Relaxed structures: InAlNSb

Superlattices of InAlNSb and InAlPSb were built with (0001) interfaces. Each has n planes of N and then n of P, and n was varied. Indices refer to the conventional cell of the ordered crystal (P3m1). Each stands free: its atoms and lattice relaxed, so the two kinds of layer share one in-plane lattice. The two pure crystals are given unstrained, in the same structure.

In2Al2PNSb2 (P3m1), 1 + 1 superlattice, relaxed in PBE (VASP):
{"group": "P3m1", "cell": {"a": 4.148, "c": 13.629}, "sites": [["Al", "1a", 0, 0, 0.4938], ["Al", "1a", 0, 0, 0.9579], ["In", "1b", "1/3", "2/3", 0.2523], ["In", "1b", "1/3", "2/3", 0.7821], ["N", "1a", 0, 0, 0.8206], ["P", "1a", 0, 0, 0.3189], ["Sb", "1b", "1/3", "2/3", 0.0432], ["Sb", "1b", "1/3", "2/3", 0.5712]]}

In2Al2PNSb2 (P3m1), 2 + 2 superlattice, relaxed in PBE (VASP):
{"group": "P3m1", "cell": {"a": 4.151, "c": 27.218}, "sites": [["Al", "1a", 0, 0, 0.2401], ["Al", "1a", 0, 0, 0.504], ["Al", "1a", 0, 0, 0.7354], ["Al", "1a", 0, 0, 0.9719], ["In", "1b", "1/3", "2/3", 0.1193], ["In", "1b", "1/3", "2/3", 0.3833], ["In", "1b", "1/3", "2/3", 0.6483], ["In", "1b", "1/3", "2/3", 0.8841], ["N", "1a", 0, 0, 0.6669], ["N", "1a", 0, 0, 0.9032], ["P", "1a", 0, 0, 0.1527], ["P", "1a", 0, 0, 0.4164], ["Sb", "1b", "1/3", "2/3", 0.0148], ["Sb", "1b", "1/3", "2/3", 0.2786], ["Sb", "1b", "1/3", "2/3", 0.5427], ["Sb", "1b", "1/3", "2/3", 0.7782]]}
